Crystal record: PbSi5 (Imm2)

This crystal was modelled from SnSi5 (Imm2; itself made from Si by substitution) by replacing Sn by Pb.

Method
Structure relaxed by r2SCAN in the program VASP. Relaxed separately: PBEsol (VASP).

Computing times, on virtual CPUs of a shared Intel Xeon server
Method | k-points | One run
r2SCAN (VASP) | 9×9×9 | 6.1 min on 1 CPU
PBEsol (VASP) | 9×9×9 | 2.5 min on 1 CPU
LAK (VASP) | 9×9×9 | 5.9 min on 1 CPU
SCAN+rVV10 (VASP) | 9×9×9 | 3.3 min on 2 CPUs
HSE06 (VASP) | 8×8×8 | 10 min on 16 CPUs
One run is the wall time to compute the 6-atom cell from scratch, at fixed geometry with those k-points, plus any analysis of its bands, orbitals and charges, which differs between methods. HSE06 (VASP) takes its exact exchange from every second k-point along each axis.

The thermal expansion is from quasi-harmonic theory to first order, for the perfect crystal. Against 74 measured crystals, r2SCAN's mean coefficient was typically 10% off, and one time in ten 30% or more. PBEsol's was no worse, at 9% and 21%. The phonons were computed in supercells, with k-meshes of their own and a smearing of 0.3 eV. The learned potential's expansion is only a rough guide: typically 10% off PBEsol's, and at times a third or more. A metal's electrons add a small part, which the learned potential leaves out. The heat capacity is that of harmonic phonons and any free electrons at the static lattice, with the work of expansion. Against 65 measured crystals, the heat capacity in r2SCAN or PBEsol was typically 1.5% off, and one time in ten 5% or more.

Properties
Property | r2SCAN | PBEsol
Formation energy (eV/atom) | 0.176 | 0.185
Volume per atom (Å³) | 22.72 | 22.60
Mean linear thermal expansion coefficient at 300 K (10⁻⁶/K) | 3.41 | 2.43
Heat capacity at constant pressure at 300 K (J/(K·mol of atoms)) | 21.0 | 21.2

The machine-learned potential PET-OMAD-S disagrees on the mean linear thermal expansion coefficient at 300 K, giving 0.59 × 10⁻⁶/K. LAK in the program VASP disagrees on the band gap, giving 0.37 eV.

Stability
At 0 K, r2SCAN finds no imaginary vibration at the zone centre. In r2SCAN it is unstable against its elements.

Structure
The crystal is orthorhombic (Imm2). Its primitive cell in POSCAR format:
PbSi5
1.0
-3.9912 0 0
0 0 -5.6975
1.9956 -5.9956 -2.8488
Si Pb
5 1
Direct
0.8303 0.4199 0.6605
0.3184 0.2024 0.6368
0 0.4563 0
0.1697 0.0805 0.3395
0.6816 0.8392 0.3632
0.5 0.7517 0